Relaxed structures: Ti2NbB4

One point defect at a time was put into Ti2NbB4: B vacancy (3-fold site); Ti vacancy; Nb vacancy. The perfect cell has 35 atoms. Its lattice was held, and the atoms relaxed.

Ti2NbB4 (Immm), relaxed in r2SCAN+rVV10:
{"group": "Immm", "cell": {"a": 3.058, "b": 3.28, "c": 13.798}, "sites": [["B", "4i", 0, 0, 0.3656], ["B", "4j", 0, 0.5, 0.0666], ["Nb", "2b", 0, 0.5, 0.5], ["Ti", "4i", 0, 0, 0.1864]]}

A neutral B vacancy (3-fold site) in Ti2NbB4 (Immm), 35-atom cell, relaxed in r2SCAN:
34
Lattice="6.1222 -3.2858 0 3.0611 6.5717 0 4.5916 1.6429 6.9089" pbc="T T T"
Nb 1.536 3.267 0
Nb 7.648 3.304 0
B 3.069 1.633 0.913
B 6.13 1.643 0.917
B 3.053 4.928 0.917
B 6.115 4.938 0.913
B 6.122 -1.643 0.977
B 7.654 -1.643 1.856
B 4.598 1.643 1.853
B 7.653 1.643 1.853
B 4.585 4.929 1.853
B 7.652 4.929 1.856
Ti 3.061 0 2.575
Ti 6.118 -0.001 2.572
Ti 3.059 3.277 2.575
Ti 6.124 3.295 2.575
Ti 9.188 3.286 2.572
Ti 7.653 1.643 4.33
Ti 7.653 4.933 4.344
Ti 10.713 4.925 4.344
Ti 10.718 1.587 4.368
Ti 4.588 1.699 4.368
B 9.094 0.001 5.006
B 6.211 3.284 5.006
B 6.106 0.004 5.061
B 9.2 3.282 5.061
B 6.122 6.572 5.059
B 7.639 0.004 5.981
B 7.666 3.282 5.981
B 10.723 3.251 5.99
B 7.644 6.607 5.99
Nb 9.177 1.63 6.903
Nb 6.128 1.655 6.903
Nb 9.183 4.929 6.899

A neutral B vacancy (3-fold site) in Ti2NbB4 (Immm), 35-atom cell, relaxed in PBEsol:
34
Lattice="6.102 -3.2596 0 3.051 6.5192 0 4.5765 1.6298 6.8696" pbc="T T T"
Nb 1.531 3.243 -0.001
Nb 7.622 3.276 -0.001
B 3.059 1.621 0.908
B 6.109 1.629 0.912
B 3.044 4.89 0.912
B 6.094 4.899 0.908
B 6.102 -1.63 0.964
B 7.629 -1.63 1.849
B 4.582 1.629 1.848
B 7.627 1.63 1.848
B 4.571 4.89 1.848
B 7.626 4.89 1.849
Ti 3.051 0 2.562
Ti 6.098 -0.001 2.559
Ti 3.05 3.25 2.564
Ti 6.103 3.269 2.564
Ti 9.157 3.261 2.559
Ti 7.627 1.63 4.303
Ti 10.682 1.576 4.34
Ti 4.573 1.683 4.34
Ti 7.628 4.894 4.316
Ti 10.678 4.885 4.316
B 6.088 0.004 5.027
B 9.07 0.001 4.977
B 6.185 3.259 4.977
B 9.167 3.256 5.027
B 6.102 6.519 5.026
B 7.615 0.004 5.949
B 7.64 3.255 5.949
B 10.686 3.227 5.956
B 7.619 6.552 5.956
Nb 6.107 1.642 6.864
Nb 9.148 1.617 6.864
Nb 9.153 4.889 6.86

A neutral B vacancy (3-fold site) in Ti2NbB4 (Immm), 35-atom cell, relaxed in r2SCAN+rVV10:
34
Lattice="6.1164 -3.2801 0 3.0582 6.5603 0 4.5873 1.6401 6.899" pbc="T T T"
B 3.066 1.63 0.912
B 6.124 1.64 0.916
B 3.05 4.92 0.916
B 6.109 4.93 0.912
B 6.116 -1.64 0.972
B 7.647 -1.64 1.856
B 4.593 1.64 1.853
B 7.645 1.64 1.853
B 4.581 4.92 1.853
B 7.644 4.921 1.856
Ti 3.058 0 2.573
Ti 6.112 0 2.569
Ti 3.056 3.271 2.572
Ti 6.118 3.289 2.572
Ti 9.179 3.281 2.569
Ti 7.645 1.64 4.322
Ti 7.646 4.924 4.337
Ti 10.703 4.916 4.337
Ti 10.708 1.584 4.361
Ti 4.583 1.696 4.361
B 9.088 0.001 4.999
B 6.203 3.279 4.999
B 6.116 6.56 5.049
B 6.101 0.004 5.051
B 9.19 3.277 5.051
B 7.632 0.004 5.973
B 10.712 3.246 5.981
B 7.659 3.276 5.973
B 7.637 6.595 5.981
Nb 9.169 1.627 6.893
Nb 6.122 1.653 6.893
Nb 6.121 4.902 6.898
Nb 9.175 4.92 6.889
Nb 12.228 4.939 6.898

A neutral Ti vacancy in Ti2NbB4 (Immm), 35-atom cell, relaxed in r2SCAN:
34
Lattice="6.1222 -3.2858 0 3.0611 6.5717 0 4.5916 1.6429 6.9089" pbc="T T T"
Nb 4.594 0.004 0.008
Nb 1.549 3.285 0.014
Nb 4.573 3.287 0.014
Nb 7.65 3.282 0.008
B 6.129 -1.64 0.919
B 6.122 1.643 0.904
B 6.116 4.926 0.919
B 3.062 1.675 0.971
B 3.061 4.896 0.971
B 7.646 -1.658 1.834
B 4.605 1.623 1.843
B 7.639 1.663 1.843
B 4.599 4.944 1.834
B 7.653 4.929 1.861
Ti 3.041 -0.029 2.562
Ti 6.12 0.012 2.562
Ti 6.124 3.274 2.562
Ti 9.203 3.315 2.562
Ti 7.672 1.628 4.321
Ti 10.696 1.63 4.326
Ti 4.573 1.657 4.321
Ti 7.653 4.929 4.337
Ti 10.731 4.941 4.326
B 6.128 0 5.036
B 6.117 3.285 5.036
B 9.181 3.279 5.046
B 6.125 6.578 5.046
B 9.183 0 5.139
B 7.648 0 5.998
B 10.718 0 5.998
B 7.654 3.276 5.983
B 10.714 3.286 5.98
B 7.652 6.581 5.983
Nb 6.122 1.643 6.897

A neutral Ti vacancy in Ti2NbB4 (Immm), 35-atom cell, relaxed in PBEsol:
34
Lattice="6.102 -3.2596 0 3.051 6.5192 0 4.5765 1.6298 6.8696" pbc="T T T"
Nb 4.579 0.006 0.008
Nb 1.541 3.259 0.011
Nb 4.561 3.26 0.011
Nb 7.625 3.254 0.008
B 6.108 -1.626 0.916
B 6.102 1.63 0.901
B 6.096 4.885 0.916
B 3.051 1.662 0.961
B 3.051 4.857 0.961
B 7.62 -1.644 1.829
B 4.589 1.611 1.836
B 7.615 1.649 1.836
B 4.583 4.904 1.829
B 7.627 4.889 1.856
Ti 3.032 -0.026 2.55
Ti 6.099 0.012 2.552
Ti 6.105 3.248 2.552
Ti 9.172 3.285 2.55
Ti 4.557 1.646 4.293
Ti 7.647 1.614 4.293
Ti 10.659 1.615 4.297
Ti 7.627 4.889 4.309
Ti 10.698 4.904 4.297
B 6.106 0.001 5.004
B 6.098 3.258 5.004
B 9.151 3.254 5.012
B 6.104 6.525 5.012
B 9.153 0 5.111
B 10.678 3.26 5.945
B 7.622 0 5.964
B 10.684 0 5.964
B 7.628 3.252 5.951
B 7.627 6.527 5.951
Nb 6.102 1.63 6.86

A neutral Ti vacancy in Ti2NbB4 (Immm), 35-atom cell, relaxed in r2SCAN+rVV10:
34
Lattice="6.1164 -3.2801 0 3.0582 6.5603 0 4.5873 1.6401 6.899" pbc="T T T"
Nb 4.59 0.004 0.008
Nb 1.547 3.279 0.014
Nb 4.569 3.281 0.014
Nb 7.643 3.276 0.008
B 6.123 -1.637 0.918
B 6.116 1.64 0.903
B 6.11 4.917 0.918
B 3.059 1.674 0.971
B 3.058 4.886 0.971
B 7.639 -1.653 1.835
B 4.6 1.622 1.843
B 7.633 1.658 1.843
B 4.594 4.933 1.835
B 7.645 4.92 1.86
Ti 3.039 -0.029 2.56
Ti 6.114 0.012 2.56
Ti 6.119 3.268 2.56
Ti 9.194 3.309 2.56
Ti 7.665 1.625 4.313
Ti 10.685 1.626 4.318
Ti 4.568 1.655 4.313
Ti 7.645 4.92 4.33
Ti 10.722 4.934 4.318
B 6.122 0.001 5.027
B 6.111 3.279 5.027
B 9.172 3.274 5.036
B 6.119 6.566 5.036
B 9.175 0 5.129
B 7.641 0 5.989
B 10.708 0 5.989
B 7.647 3.271 5.974
B 10.704 3.28 5.971
B 7.644 6.57 5.974
Nb 6.116 1.64 6.888

A neutral Nb vacancy in Ti2NbB4 (Immm), 35-atom cell, relaxed in r2SCAN:
{"group": "C2/m", "cell": {"a": 9.753, "b": 13.818, "c": 6.948, "beta": 132.09}, "sites": [["B", "4g", 0, 0.0664, 0], ["B", "4h", 0, 0.3672, 0.5], ["B", "8j", 0.0983, 0.4354, 0.3953], ["B", "8j", 0.0999, 0.1336, 0.8991], ["B", "8j", 0.2016, 0.3667, 0.303], ["B", "8j", 0.2037, 0.0653, 0.8016], ["Nb", "4i", 0.0951, 0, 0.3945], ["Nb", "4i", 0.1998, 0.5, 0.8033], ["Ti", "4h", 0, 0.1864, 0.5], ["Ti", "8j", 0.0983, 0.3164, 0.9022], ["Ti", "8j", 0.2019, 0.1855, 0.3017]]}

A neutral Nb vacancy in Ti2NbB4 (Immm), 35-atom cell, relaxed in PBEsol:
{"group": "C2/m", "cell": {"a": 9.716, "b": 13.739, "c": 6.918, "beta": 132.29}, "sites": [["B", "4g", 0, 0.1331, 0], ["B", "4h", 0, 0.4335, 0.5], ["B", "8j", 0.0983, 0.0648, 0.8952], ["B", "8j", 0.1001, 0.3661, 0.3993], ["B", "8j", 0.2017, 0.1339, 0.8031], ["B", "8j", 0.2037, 0.4347, 0.3016], ["Nb", "4i", 0.0956, 0.5, 0.8951], ["Nb", "4i", 0.1996, 0, 0.3025], ["Ti", "4g", 0, 0.3136, 0], ["Ti", "8j", 0.0985, 0.1841, 0.4022], ["Ti", "8j", 0.2018, 0.3143, 0.8017]]}

A neutral Nb vacancy in Ti2NbB4 (Immm), 35-atom cell, relaxed in r2SCAN+rVV10:
{"group": "C2/m", "cell": {"a": 9.743, "b": 13.798, "c": 6.94, "beta": 132.12}, "sites": [["B", "4g", 0, 0.133, 0], ["B", "4h", 0, 0.4335, 0.5], ["B", "8j", 0.0982, 0.0646, 0.895], ["B", "8j", 0.0999, 0.3663, 0.3991], ["B", "8j", 0.2015, 0.1335, 0.8028], ["B", "8j", 0.2039, 0.4347, 0.3018], ["Nb", "4i", 0.0952, 0.5, 0.8945], ["Nb", "4i", 0.1998, 0, 0.3033], ["Ti", "4g", 0, 0.3136, 0], ["Ti", "8j", 0.0984, 0.1838, 0.4022], ["Ti", "8j", 0.2019, 0.3144, 0.8017]]}
